Relaxed structures: Mg3Ru

In Mg3Ru, every Mg atom was replaced by Li or Zn. Each began in the structure of Mg3Ru, and the atoms and the lattice relaxed within its symmetry.

Mg3Ru (P63/mmc), relaxed in LDA (GPAW):
{"group": "P6_3/mmc", "cell": {"a": 5.786, "c": 4.577}, "sites": [["Mg", "6h", 0.1753, 0.3506, 0.75], ["Ru", "2c", "1/3", "2/3", 0.25]]}

Mg3Ru (P63/mmc), relaxed in SOGGA (VASP):
{"group": "P6_3/mmc", "cell": {"a": 5.852, "c": 4.637}, "sites": [["Mg", "6h", 0.1751, 0.3502, 0.75], ["Ru", "2c", "1/3", "2/3", 0.25]]}

Mg3Ru (P63/mmc), relaxed in r2SCAN (our DFT code):
{"group": "P6_3/mmc", "cell": {"a": 5.882, "c": 4.642}, "sites": [["Mg", "6h", 0.1751, 0.3503, 0.75], ["Ru", "2c", "1/3", "2/3", 0.25]]}

Mg3Ru (P63/mmc), relaxed in HSE03 (our DFT code):
{"group": "P6_3/mmc", "cell": {"a": 5.888, "c": 4.623}, "sites": [["Mg", "6h", 0.1761, 0.3522, 0.75], ["Ru", "2c", "1/3", "2/3", 0.25]]}

Mg3Ru (P63/mmc), relaxed in HSE06 (our DFT code):
{"group": "P6_3/mmc", "cell": {"a": 5.886, "c": 4.616}, "sites": [["Mg", "6h", 0.1763, 0.3525, 0.75], ["Ru", "2c", "1/3", "2/3", 0.25]]}

Mg3Ru (P63/mmc), relaxed in WC (SIESTA):
{"group": "P6_3/mmc", "cell": {"a": 5.892, "c": 4.663}, "sites": [["Mg", "6h", 0.1751, 0.3501, 0.75], ["Ru", "2c", "1/3", "2/3", 0.25]]}

Li3Ru (P63/mmc), spin-polarized, unstable to distortion according to a learned potential, relaxed in PBEsol (our DFT code):
{"group": "P6_3/mmc", "cell": {"a": 5.247, "c": 4.444}, "sites": [["Li", "6h", 0.1737, 0.3473, 0.75], ["Ru", "2c", "1/3", "2/3", 0.25]]}

Li3Ru (P63/mmc), spin-polarized, unstable to distortion according to a learned potential, relaxed in LDA (GPAW) (doubtful):
{"group": "P6_3/mmc", "cell": {"a": 5.166, "c": 4.401}, "sites": [["Li", "6h", 0.1734, 0.3469, 0.75], ["Ru", "2c", "1/3", "2/3", 0.25]]}

Li3Ru (P63/mmc), spin-polarized, unstable to distortion according to a learned potential, relaxed in SOGGA (VASP):
{"group": "P6_3/mmc", "cell": {"a": 5.236, "c": 4.428}, "sites": [["Li", "6h", 0.173, 0.346, 0.75], ["Ru", "2c", "1/3", "2/3", 0.25]]}

Li3Ru (P63/mmc), spin-polarized, unstable to distortion according to a learned potential, relaxed in r2SCAN (our DFT code) (doubtful):
{"group": "P6_3/mmc", "cell": {"a": 5.328, "c": 4.529}, "sites": [["Li", "6h", 0.1756, 0.3511, 0.75], ["Ru", "2c", "1/3", "2/3", 0.25]]}

Li3Ru (P63/mmc), spin-polarized, unstable to distortion according to a learned potential, relaxed in HSE03 (our DFT code) (doubtful):
{"group": "P6_3/mmc", "cell": {"a": 5.327, "c": 4.566}, "sites": [["Li", "6h", 0.1761, 0.3522, 0.75], ["Ru", "2c", "1/3", "2/3", 0.25]]}

Li3Ru (P63/mmc), spin-polarized, unstable to distortion according to a learned potential, relaxed in HSE06 (our DFT code) (doubtful):
{"group": "P6_3/mmc", "cell": {"a": 5.322, "c": 4.576}, "sites": [["Li", "6h", 0.1765, 0.353, 0.75], ["Ru", "2c", "1/3", "2/3", 0.25]]}

Zn3Ru (P63/mmc), relaxed in LDA (GPAW):
{"group": "P6_3/mmc", "cell": {"a": 5.257, "c": 4.265}, "sites": [["Ru", "2c", "1/3", "2/3", 0.25], ["Zn", "6h", 0.1691, 0.3383, 0.75]]}

Zn3Ru (P63/mmc), relaxed in SOGGA (VASP):
{"group": "P6_3/mmc", "cell": {"a": 5.309, "c": 4.309}, "sites": [["Ru", "2c", "1/3", "2/3", 0.25], ["Zn", "6h", 0.1692, 0.3384, 0.75]]}

Zn3Ru (P63/mmc), relaxed in r2SCAN (our DFT code):
{"group": "P6_3/mmc", "cell": {"a": 5.349, "c": 4.328}, "sites": [["Ru", "2c", "1/3", "2/3", 0.25], ["Zn", "6h", 0.1697, 0.3394, 0.75]]}

Zn3Ru (P63/mmc), relaxed in HSE03 (our DFT code):
{"group": "P6_3/mmc", "cell": {"a": 5.395, "c": 4.353}, "sites": [["Ru", "2c", "1/3", "2/3", 0.25], ["Zn", "6h", 0.1709, 0.3418, 0.75]]}

Zn3Ru (P63/mmc), relaxed in HSE06 (our DFT code):
{"group": "P6_3/mmc", "cell": {"a": 5.391, "c": 4.347}, "sites": [["Ru", "2c", "1/3", "2/3", 0.25], ["Zn", "6h", 0.171, 0.3419, 0.75]]}

Zn3Ru (P63/mmc), relaxed in WC (SIESTA):
{"group": "P6_3/mmc", "cell": {"a": 5.318, "c": 4.3}, "sites": [["Ru", "2c", "1/3", "2/3", 0.25], ["Zn", "6h", 0.1682, 0.3364, 0.75]]}

Li3Ru (P63/mmc), held on the lattice of Mg3Ru, spin-polarized, relaxed in PBEsol (our DFT code):
{"group": "P6_3/mmc", "cell": {"a": 5.859, "c": 4.635}, "sites": [["Li", "6h", 0.1795, 0.3591, 0.75], ["Ru", "2c", "1/3", "2/3", 0.25]]}

Li3Ru (P63/mmc), held on the lattice of Mg3Ru, spin-polarized, relaxed in LDA (GPAW):
{"group": "P6_3/mmc", "cell": {"a": 5.786, "c": 4.577}, "sites": [["Li", "6h", 0.1799, 0.3599, 0.75], ["Ru", "2c", "1/3", "2/3", 0.25]]}

Li3Ru (P63/mmc), held on the lattice of Mg3Ru, spin-polarized, relaxed in SOGGA (VASP):
{"group": "P6_3/mmc", "cell": {"a": 5.852, "c": 4.637}, "sites": [["Li", "6h", 0.1787, 0.3574, 0.75], ["Ru", "2c", "1/3", "2/3", 0.25]]}

Li3Ru (P63/mmc), held on the lattice of Mg3Ru, spin-polarized, relaxed in r2SCAN (our DFT code) (doubtful):
{"group": "P6_3/mmc", "cell": {"a": 5.882, "c": 4.642}, "sites": [["Li", "6h", 0.1811, 0.3621, 0.75], ["Ru", "2c", "1/3", "2/3", 0.25]]}

Li3Ru (P63/mmc), held on the lattice of Mg3Ru, spin-polarized, relaxed in HSE03 (our DFT code) (doubtful):
{"group": "P6_3/mmc", "cell": {"a": 5.888, "c": 4.623}, "sites": [["Li", "6h", 0.1813, 0.3626, 0.75], ["Ru", "2c", "1/3", "2/3", 0.25]]}

Li3Ru (P63/mmc), held on the lattice of Mg3Ru, spin-polarized, relaxed in HSE06 (our DFT code) (doubtful):
{"group": "P6_3/mmc", "cell": {"a": 5.886, "c": 4.616}, "sites": [["Li", "6h", 0.1824, 0.3648, 0.75], ["Ru", "2c", "1/3", "2/3", 0.25]]}
